Relaxed structures: SnSb2Se2Te2

In a sheet of SnSb2Se2Te2, every Sb atom was replaced by Sc, As, In or Bi. Each began in the structure of SnSb2Se2Te2, and the atoms and the in-plane lattice relaxed within its symmetry.

A sheet of SnSb2Se2Te2, relaxed in rVV10:
7
Lattice="4.2494 0 0 -2.1247 3.6801 0 0 0 24.1158" pbc="T T F"
Se 0 0 6.408
Sn 0 2.453 7.807
Te 2.125 1.227 10.443
Sb 0 0 12.228
Se 0 2.453 14.07
Sb 2.125 1.227 15.923
Te 0 0 17.686

A sheet of SnSc2Se2Te2, relaxed in rVV10:
7
Lattice="4.0333 0 0 -2.0167 3.4929 0 0 0 24.2331" pbc="T T F"
Se 0 0 6.36
Sn 0 2.329 7.877
Te 2.017 1.164 10.8
Sc 0 0 12.471
Se 0 2.329 14.151
Sc 2.017 1.164 15.877
Te 0 0 17.511

A sheet of SnAs2Se2Te2, relaxed in rVV10:
7
Lattice="4.0667 0 0 -2.0333 3.5219 0 0 0 23.7375" pbc="T T F"
Se 0 0 6.238
Sn 0 2.348 7.737
Te 2.033 1.174 10.519
As 0 0 12.163
Se 0 2.348 13.86
As 2.033 1.174 15.584
Te 0 0 17.203

A sheet of SnIn2Se2Te2, relaxed in rVV10:
7
Lattice="4.2303 0 0 -2.1152 3.6636 0 0 0 24.3983" pbc="T T F"
Se 0 0 6.845
Sn 0 2.442 8.266
Te 2.115 1.221 10.653
In 0 0 12.355
Se 0 2.442 14.029
In 2.115 1.221 15.972
Te 0 0 17.509

A sheet of SnBi2Se2Te2, relaxed in rVV10:
7
Lattice="4.3236 0 0 -2.1618 3.7444 0 0 0 25.0892" pbc="T T F"
Se 0 0 6.906
Sn 0 2.496 8.258
Te 2.162 1.248 10.85
Bi 0 0 12.676
Se 0 2.496 14.578
Bi 2.162 1.248 16.495
Te 0 0 18.298

A sheet of SnAs2Se2Te2, held on the lattice of SnSb2Se2Te2, relaxed in rVV10:
7
Lattice="4.2499 0 0 -2.1249 3.6805 0 0 0 24.1158" pbc="T T F"
Se 0 0 6.752
Sn 0 2.454 8.165
Te 2.125 1.227 10.719
As 0 0 12.29
Se 0 2.454 13.915
As 2.125 1.227 15.59
Te 0 0 17.134
